Relaxed structures: C16H12N2O8PtS4

Hydrostatic pressure was applied to C16H12N2O8PtS4. The atoms and the lattice relaxed at each pressure.

C16H12N2O8PtS4 (P-1), relaxed in rVV10:
{"group": "P-1", "cell": {"a": 7.648, "b": 8.086, "c": 8.926, "alpha": 73.5, "beta": 66.91, "gamma": 76.71}, "sites": [["C", "2i", 0.0333, 0.2055, 0.3754], ["C", "2i", 0.0957, 0.0667, 0.137], ["C", "2i", 0.1041, 0.2611, 0.4711], ["C", "2i", 0.1637, 0.124, 0.2472], ["C", "2i", 0.2921, 0.4345, 0.7663], ["C", "2i", 0.3603, 0.0998, 0.2187], ["C", "2i", 0.4227, 0.1533, 0.3218], ["C", "2i", 0.4998, 0.3442, 0.6993], ["H", "2i", 0.0148, 0.327, 0.5716], ["H", "2i", 0.1198, 0.0138, 0.8719], ["H", "2i", 0.1205, 0.7723, 0.5996], ["H", "2i", 0.3454, 0.2728, 0.5183], ["H", "2i", 0.4278, 0.8619, 0.6898], ["H", "2i", 0.4646, 0.0378, 0.12], ["N", "2i", 0.294, 0.231, 0.4439], ["O", "2i", 0.079, 0.9788, 0.7895], ["O", "2i", 0.1786, 0.4242, 0.7022], ["O", "2i", 0.1982, 0.0638, 0.9897], ["O", "2i", 0.4561, 0.7272, 0.4199], ["Pt", "1e", 0.5, 0.5, 0], ["S", "2i", 0.2284, 0.5462, 0.9244], ["S", "2i", 0.3371, 0.6562, 0.2097]]}

C16H12N2O8PtS4 (P-1), relaxed in r2SCAN+rVV10:
{"group": "P-1", "cell": {"a": 7.661, "b": 8.047, "c": 8.777, "alpha": 73.2, "beta": 66.96, "gamma": 77.16}, "sites": [["C", "2i", 0.033, 0.207, 0.3744], ["C", "2i", 0.095, 0.0666, 0.1358], ["C", "2i", 0.103, 0.2638, 0.4707], ["C", "2i", 0.1626, 0.1247, 0.2469], ["C", "2i", 0.2945, 0.4355, 0.7653], ["C", "2i", 0.357, 0.1003, 0.2194], ["C", "2i", 0.4179, 0.155, 0.3235], ["C", "2i", 0.4995, 0.3444, 0.6993], ["H", "2i", 0.0148, 0.3306, 0.5709], ["H", "2i", 0.1189, 0.0139, 0.8727], ["H", "2i", 0.119, 0.7709, 0.6019], ["H", "2i", 0.3405, 0.2766, 0.5193], ["H", "2i", 0.4343, 0.8599, 0.6868], ["H", "2i", 0.4602, 0.0379, 0.1207], ["N", "2i", 0.2903, 0.2337, 0.4445], ["O", "2i", 0.0771, 0.9789, 0.7903], ["O", "2i", 0.1837, 0.4257, 0.6992], ["O", "2i", 0.197, 0.0638, 0.9876], ["O", "2i", 0.4585, 0.7258, 0.4204], ["Pt", "1e", 0.5, 0.5, 0], ["S", "2i", 0.233, 0.5449, 0.9251], ["S", "2i", 0.341, 0.6573, 0.2065]]}

C16H12N2O8PtS4 (P-1), at 2 GPa, relaxed in r2SCAN+D3(BJ):
{"group": "P-1", "cell": {"a": 7.469, "b": 7.805, "c": 8.699, "alpha": 71.4, "beta": 65.99, "gamma": 77.07}, "sites": [["C", "2i", 0.0306, 0.2076, 0.3741], ["C", "2i", 0.0952, 0.0652, 0.1356], ["C", "2i", 0.1026, 0.2648, 0.4695], ["C", "2i", 0.164, 0.1223, 0.2469], ["C", "2i", 0.2883, 0.4356, 0.7675], ["C", "2i", 0.3634, 0.0943, 0.2195], ["C", "2i", 0.4253, 0.1468, 0.3253], ["C", "2i", 0.4996, 0.3462, 0.698], ["H", "2i", 0.0127, 0.3349, 0.5686], ["H", "2i", 0.1242, 0.0192, 0.8718], ["H", "2i", 0.1253, 0.7684, 0.6022], ["H", "2i", 0.3462, 0.2719, 0.52], ["H", "2i", 0.4236, 0.8724, 0.6832], ["H", "2i", 0.4691, 0.0295, 0.1212], ["N", "2i", 0.2943, 0.2291, 0.4453], ["O", "2i", 0.0818, 0.9841, 0.7882], ["O", "2i", 0.1732, 0.4224, 0.7048], ["O", "2i", 0.2021, 0.0664, 0.9837], ["O", "2i", 0.456, 0.7231, 0.4237], ["Pt", "1e", 0.5, 0.5, 0], ["S", "2i", 0.2264, 0.5483, 0.9258], ["S", "2i", 0.3368, 0.6571, 0.2088]]}

C16H12N2O8PtS4 (P-1), at 2 GPa, relaxed in rVV10:
{"group": "P-1", "cell": {"a": 7.479, "b": 7.769, "c": 8.857, "alpha": 71.67, "beta": 66.01, "gamma": 76.48}, "sites": [["C", "2i", 0.0309, 0.2053, 0.3756], ["C", "2i", 0.0964, 0.0648, 0.1364], ["C", "2i", 0.1033, 0.2613, 0.4711], ["C", "2i", 0.1653, 0.1221, 0.2465], ["C", "2i", 0.2864, 0.4344, 0.7685], ["C", "2i", 0.3667, 0.0959, 0.2169], ["C", "2i", 0.4298, 0.1463, 0.3225], ["C", "2i", 0.4998, 0.6536, 0.3026], ["H", "2i", 0.0122, 0.3301, 0.5714], ["H", "2i", 0.1235, 0.0215, 0.871], ["H", "2i", 0.1267, 0.7715, 0.5984], ["H", "2i", 0.3501, 0.268, 0.5197], ["H", "2i", 0.4175, 0.8727, 0.688], ["H", "2i", 0.4738, 0.0327, 0.1172], ["N", "2i", 0.2974, 0.2262, 0.445], ["O", "2i", 0.0817, 0.9864, 0.7874], ["O", "2i", 0.1686, 0.4199, 0.7084], ["O", "2i", 0.2026, 0.0671, 0.9852], ["O", "2i", 0.4531, 0.7239, 0.4245], ["Pt", "1e", 0.5, 0.5, 0], ["S", "2i", 0.222, 0.55, 0.9258], ["S", "2i", 0.3326, 0.6554, 0.2131]]}

C16H12N2O8PtS4 (P-1), at 2 GPa, relaxed in r2SCAN+rVV10:
{"group": "P-1", "cell": {"a": 7.466, "b": 7.78, "c": 8.694, "alpha": 71.14, "beta": 65.92, "gamma": 77.04}, "sites": [["C", "2i", 0.0307, 0.2075, 0.3738], ["C", "2i", 0.0956, 0.065, 0.1353], ["C", "2i", 0.1027, 0.2649, 0.4692], ["C", "2i", 0.1643, 0.1222, 0.2465], ["C", "2i", 0.288, 0.4357, 0.7675], ["C", "2i", 0.364, 0.0943, 0.219], ["C", "2i", 0.4259, 0.1465, 0.325], ["C", "2i", 0.4996, 0.3466, 0.6977], ["H", "2i", 0.0127, 0.3352, 0.5683], ["H", "2i", 0.1242, 0.0202, 0.8717], ["H", "2i", 0.1256, 0.7686, 0.6023], ["H", "2i", 0.3464, 0.2717, 0.5198], ["H", "2i", 0.4228, 0.8729, 0.6834], ["H", "2i", 0.47, 0.0295, 0.1204], ["N", "2i", 0.2946, 0.2289, 0.4451], ["O", "2i", 0.0814, 0.9851, 0.7881], ["O", "2i", 0.1727, 0.4222, 0.7051], ["O", "2i", 0.2026, 0.067, 0.9829], ["O", "2i", 0.4558, 0.7224, 0.4244], ["Pt", "1e", 0.5, 0.5, 0], ["S", "2i", 0.2258, 0.5485, 0.9261], ["S", "2i", 0.3365, 0.657, 0.2091]]}

C16H12N2O8PtS4 (P-1), at 4 GPa, relaxed in r2SCAN+D3(BJ):
{"group": "P-1", "cell": {"a": 7.355, "b": 7.549, "c": 8.702, "alpha": 70.71, "beta": 65.56, "gamma": 76.9}, "sites": [["C", "2i", 0.0286, 0.206, 0.3755], ["C", "2i", 0.0959, 0.0635, 0.1355], ["C", "2i", 0.1015, 0.2633, 0.4711], ["C", "2i", 0.165, 0.1216, 0.2461], ["C", "2i", 0.2845, 0.4358, 0.7692], ["C", "2i", 0.3681, 0.0948, 0.2164], ["C", "2i", 0.4303, 0.1437, 0.3248], ["C", "2i", 0.4999, 0.6525, 0.3032], ["H", "2i", 0.0102, 0.3341, 0.5711], ["H", "2i", 0.1264, 0.0249, 0.8718], ["H", "2i", 0.1303, 0.7711, 0.599], ["H", "2i", 0.3488, 0.2676, 0.522], ["H", "2i", 0.4162, 0.8773, 0.6835], ["H", "2i", 0.476, 0.0309, 0.1161], ["N", "2i", 0.2963, 0.2254, 0.4467], ["O", "2i", 0.083, 0.99, 0.7875], ["O", "2i", 0.1666, 0.4199, 0.7091], ["O", "2i", 0.2053, 0.0676, 0.9822], ["O", "2i", 0.4539, 0.7218, 0.4263], ["Pt", "1e", 0.5, 0.5, 0], ["S", "2i", 0.2216, 0.5515, 0.9272], ["S", "2i", 0.3333, 0.6563, 0.2116]]}

C16H12N2O8PtS4 (P-1), at 4 GPa, relaxed in r2SCAN+rVV10:
{"group": "P-1", "cell": {"a": 7.351, "b": 7.53, "c": 8.701, "alpha": 70.5, "beta": 65.48, "gamma": 76.97}, "sites": [["C", "2i", 0.0286, 0.2061, 0.375], ["C", "2i", 0.0962, 0.0637, 0.135], ["C", "2i", 0.1017, 0.2635, 0.4705], ["C", "2i", 0.1654, 0.1217, 0.2457], ["C", "2i", 0.2841, 0.4358, 0.7693], ["C", "2i", 0.3686, 0.095, 0.2159], ["C", "2i", 0.4307, 0.1435, 0.3247], ["C", "2i", 0.4999, 0.3477, 0.6968], ["H", "2i", 0.0103, 0.3347, 0.5704], ["H", "2i", 0.1267, 0.0252, 0.8719], ["H", "2i", 0.1305, 0.7712, 0.5994], ["H", "2i", 0.3488, 0.2674, 0.5219], ["H", "2i", 0.4157, 0.8779, 0.6834], ["H", "2i", 0.4767, 0.031, 0.1155], ["N", "2i", 0.2966, 0.2252, 0.4464], ["O", "2i", 0.083, 0.9904, 0.7875], ["O", "2i", 0.1662, 0.4198, 0.7093], ["O", "2i", 0.2057, 0.0684, 0.9813], ["O", "2i", 0.454, 0.7216, 0.4263], ["Pt", "1e", 0.5, 0.5, 0], ["S", "2i", 0.2213, 0.5517, 0.9273], ["S", "2i", 0.3334, 0.6566, 0.2115]]}

C16H12N2O8PtS4 (P-1), at 6 GPa, relaxed in r2SCAN+D3(BJ):
{"group": "P-1", "cell": {"a": 7.258, "b": 7.35, "c": 8.691, "alpha": 98.85, "beta": 114.47, "gamma": 102.7}, "sites": [["C", "2i", 0.0519, 0.5637, 0.7705], ["C", "2i", 0.1962, 0.6515, 0.6966], ["C", "2i", 0.2316, 0.9376, 0.1356], ["C", "2i", 0.2414, 0.1415, 0.674], ["C", "2i", 0.402, 0.7943, 0.3759], ["C", "2i", 0.4107, 0.8782, 0.2456], ["C", "2i", 0.4142, 0.0957, 0.7849], ["C", "2i", 0.4288, 0.2635, 0.5284], ["H", "2i", 0.002, 0.9716, 0.8726], ["H", "2i", 0.0937, 0.1184, 0.6813], ["H", "2i", 0.1264, 0.2648, 0.4756], ["H", "2i", 0.2674, 0.7725, 0.4023], ["H", "2i", 0.4061, 0.0321, 0.8861], ["H", "2i", 0.4208, 0.3352, 0.4282], ["N", "2i", 0.2553, 0.2231, 0.5517], ["O", "2i", 0.1196, 0.7214, 0.5731], ["O", "2i", 0.1263, 0.4181, 0.2875], ["O", "2i", 0.1273, 0.9942, 0.2127], ["O", "2i", 0.19, 0.9321, 0.9816], ["Pt", "1e", 0.5, 0.5, 0], ["S", "2i", 0.1465, 0.4459, 0.9279], ["S", "2i", 0.4555, 0.6561, 0.7871]]}

C16H12N2O8PtS4 (P-1), at 6 GPa, relaxed in rVV10:
{"group": "P-1", "cell": {"a": 7.281, "b": 7.394, "c": 8.744, "alpha": 99.06, "beta": 114.01, "gamma": 102.81}, "sites": [["C", "2i", 0.051, 0.5645, 0.7706], ["C", "2i", 0.1956, 0.6514, 0.6966], ["C", "2i", 0.2327, 0.9374, 0.1368], ["C", "2i", 0.2399, 0.1405, 0.6735], ["C", "2i", 0.4015, 0.7938, 0.3762], ["C", "2i", 0.411, 0.878, 0.2462], ["C", "2i", 0.4132, 0.0963, 0.7846], ["C", "2i", 0.4295, 0.2635, 0.5284], ["H", "2i", 0.0025, 0.9728, 0.8718], ["H", "2i", 0.0917, 0.1166, 0.6808], ["H", "2i", 0.1252, 0.2632, 0.4749], ["H", "2i", 0.2665, 0.7716, 0.403], ["H", "2i", 0.4037, 0.032, 0.8851], ["H", "2i", 0.4228, 0.3354, 0.4287], ["N", "2i", 0.2543, 0.2221, 0.5511], ["O", "2i", 0.1204, 0.7218, 0.573], ["O", "2i", 0.1257, 0.993, 0.2139], ["O", "2i", 0.1278, 0.4163, 0.2853], ["O", "2i", 0.1927, 0.9329, 0.983], ["Pt", "1e", 0.5, 0.5, 0], ["S", "2i", 0.1423, 0.4437, 0.926], ["S", "2i", 0.4554, 0.6559, 0.7851]]}

C16H12N2O8PtS4 (P-1), at 6 GPa, relaxed in r2SCAN+rVV10:
{"group": "P-1", "cell": {"a": 7.259, "b": 7.324, "c": 8.682, "alpha": 99.1, "beta": 114.41, "gamma": 102.6}, "sites": [["C", "2i", 0.0523, 0.564, 0.7706], ["C", "2i", 0.1965, 0.6517, 0.6966], ["C", "2i", 0.2316, 0.9377, 0.1353], ["C", "2i", 0.2417, 0.142, 0.6747], ["C", "2i", 0.4018, 0.794, 0.3757], ["C", "2i", 0.4104, 0.8777, 0.2451], ["C", "2i", 0.415, 0.0969, 0.786], ["C", "2i", 0.4291, 0.2641, 0.529], ["H", "2i", 0.0023, 0.971, 0.8725], ["H", "2i", 0.0937, 0.1185, 0.6817], ["H", "2i", 0.1265, 0.265, 0.4757], ["H", "2i", 0.2671, 0.7725, 0.4022], ["H", "2i", 0.4068, 0.0331, 0.8874], ["H", "2i", 0.4212, 0.3361, 0.4287], ["N", "2i", 0.2554, 0.2233, 0.5521], ["O", "2i", 0.1199, 0.7217, 0.5731], ["O", "2i", 0.1259, 0.4175, 0.2872], ["O", "2i", 0.1275, 0.9949, 0.2128], ["O", "2i", 0.1898, 0.9315, 0.9809], ["Pt", "1e", 0.5, 0.5, 0], ["S", "2i", 0.1467, 0.446, 0.9283], ["S", "2i", 0.4559, 0.6563, 0.7871]]}

C16H12N2O8PtS4 (P-1), at 8 GPa, relaxed in r2SCAN+D3(BJ):
{"group": "P-1", "cell": {"a": 7.165, "b": 7.192, "c": 8.632, "alpha": 113.74, "beta": 99.53, "gamma": 102.23}, "sites": [["C", "2i", 0.0615, 0.7684, 0.8642], ["C", "2i", 0.0989, 0.4148, 0.7875], ["C", "2i", 0.1229, 0.5901, 0.755], ["C", "2i", 0.1401, 0.2393, 0.6736], ["C", "2i", 0.2058, 0.5991, 0.6231], ["C", "2i", 0.2635, 0.4289, 0.5271], ["C", "2i", 0.3492, 0.8042, 0.3034], ["C", "2i", 0.4371, 0.9488, 0.2282], ["H", "2i", 0.0304, 0.9945, 0.1267], ["H", "2i", 0.0355, 0.4066, 0.8896], ["H", "2i", 0.1149, 0.09, 0.6801], ["H", "2i", 0.2261, 0.734, 0.5954], ["H", "2i", 0.2615, 0.1236, 0.4727], ["H", "2i", 0.3352, 0.4206, 0.426], ["N", "2i", 0.2207, 0.2535, 0.55], ["O", "2i", 0.003, 0.8746, 0.7871], ["O", "2i", 0.0669, 0.8074, 0.0184], ["O", "2i", 0.2782, 0.8807, 0.4271], ["O", "2i", 0.4172, 0.1273, 0.2849], ["Pt", "1e", 0.5, 0.5, 0], ["S", "2i", 0.344, 0.5446, 0.2143], ["S", "2i", 0.4436, 0.1457, 0.9295]]}

C16H12N2O8PtS4 (P-1), at 8 GPa, relaxed in rVV10:
{"group": "P-1", "cell": {"a": 7.155, "b": 7.231, "c": 8.717, "alpha": 113.27, "beta": 99.23, "gamma": 102.48}, "sites": [["C", "2i", 0.0616, 0.767, 0.8632], ["C", "2i", 0.101, 0.4154, 0.7892], ["C", "2i", 0.1237, 0.5901, 0.7552], ["C", "2i", 0.1394, 0.239, 0.6752], ["C", "2i", 0.2055, 0.5981, 0.6222], ["C", "2i", 0.2621, 0.4278, 0.5264], ["C", "2i", 0.3494, 0.805, 0.304], ["C", "2i", 0.4364, 0.9492, 0.2276], ["H", "2i", 0.0308, 0.9957, 0.1278], ["H", "2i", 0.0377, 0.4069, 0.8916], ["H", "2i", 0.1137, 0.0902, 0.6829], ["H", "2i", 0.2257, 0.7324, 0.593], ["H", "2i", 0.2587, 0.1218, 0.4729], ["H", "2i", 0.3335, 0.4194, 0.4248], ["N", "2i", 0.2187, 0.2521, 0.55], ["O", "2i", 0.0026, 0.8748, 0.7859], ["O", "2i", 0.0657, 0.8053, 0.0168], ["O", "2i", 0.2774, 0.8799, 0.4278], ["O", "2i", 0.4156, 0.1279, 0.2822], ["Pt", "1e", 0.5, 0.5, 0], ["S", "2i", 0.345, 0.5457, 0.2176], ["S", "2i", 0.4419, 0.1429, 0.9294]]}

C16H12N2O8PtS4 (P-1), at 8 GPa, relaxed in r2SCAN+rVV10:
{"group": "P-1", "cell": {"a": 7.134, "b": 7.192, "c": 8.635, "alpha": 113.68, "beta": 99.68, "gamma": 102.13}, "sites": [["C", "2i", 0.0614, 0.7685, 0.8646], ["C", "2i", 0.1004, 0.4157, 0.7887], ["C", "2i", 0.1234, 0.5905, 0.7557], ["C", "2i", 0.1402, 0.2395, 0.674], ["C", "2i", 0.2055, 0.5994, 0.6233], ["C", "2i", 0.263, 0.429, 0.5271], ["C", "2i", 0.3493, 0.8044, 0.3036], ["C", "2i", 0.4373, 0.9489, 0.2282], ["H", "2i", 0.0312, 0.9937, 0.1261], ["H", "2i", 0.0372, 0.4076, 0.8912], ["H", "2i", 0.1146, 0.0899, 0.6802], ["H", "2i", 0.2252, 0.7343, 0.5954], ["H", "2i", 0.2604, 0.1233, 0.4722], ["H", "2i", 0.3346, 0.4204, 0.4257], ["N", "2i", 0.2199, 0.2534, 0.5498], ["O", "2i", 0.0022, 0.8747, 0.7874], ["O", "2i", 0.0669, 0.8072, 0.0188], ["O", "2i", 0.2781, 0.8808, 0.4271], ["O", "2i", 0.417, 0.1273, 0.2848], ["Pt", "1e", 0.5, 0.5, 0], ["S", "2i", 0.3442, 0.5447, 0.2146], ["S", "2i", 0.4433, 0.1457, 0.9297]]}

C16H12N2O8PtS4 (P-1), at 8 GPa, relaxed in HSE06+D3(BJ):
{"group": "P-1", "cell": {"a": 7.144, "b": 7.226, "c": 8.592, "alpha": 99.5, "beta": 113.56, "gamma": 102.08}, "sites": [["C", "2i", 0.052, 0.5633, 0.773], ["C", "2i", 0.1983, 0.6522, 0.6986], ["C", "2i", 0.2314, 0.9377, 0.1366], ["C", "2i", 0.2379, 0.1412, 0.6726], ["C", "2i", 0.4003, 0.7923, 0.3767], ["C", "2i", 0.4111, 0.8772, 0.2466], ["C", "2i", 0.4116, 0.0957, 0.7841], ["C", "2i", 0.4295, 0.2661, 0.528], ["H", "2i", 0.004, 0.9693, 0.8714], ["H", "2i", 0.0881, 0.117, 0.6795], ["H", "2i", 0.1239, 0.2657, 0.4743], ["H", "2i", 0.264, 0.7707, 0.4038], ["H", "2i", 0.4024, 0.0311, 0.8856], ["H", "2i", 0.4224, 0.3383, 0.4272], ["N", "2i", 0.254, 0.2245, 0.5511], ["O", "2i", 0.121, 0.7214, 0.5749], ["O", "2i", 0.125, 0.9963, 0.2137], ["O", "2i", 0.1264, 0.4172, 0.2844], ["O", "2i", 0.1922, 0.9309, 0.9826], ["Pt", "1e", 0.5, 0.5, 0], ["S", "2i", 0.1455, 0.4435, 0.929], ["S", "2i", 0.4584, 0.6586, 0.7887]]}
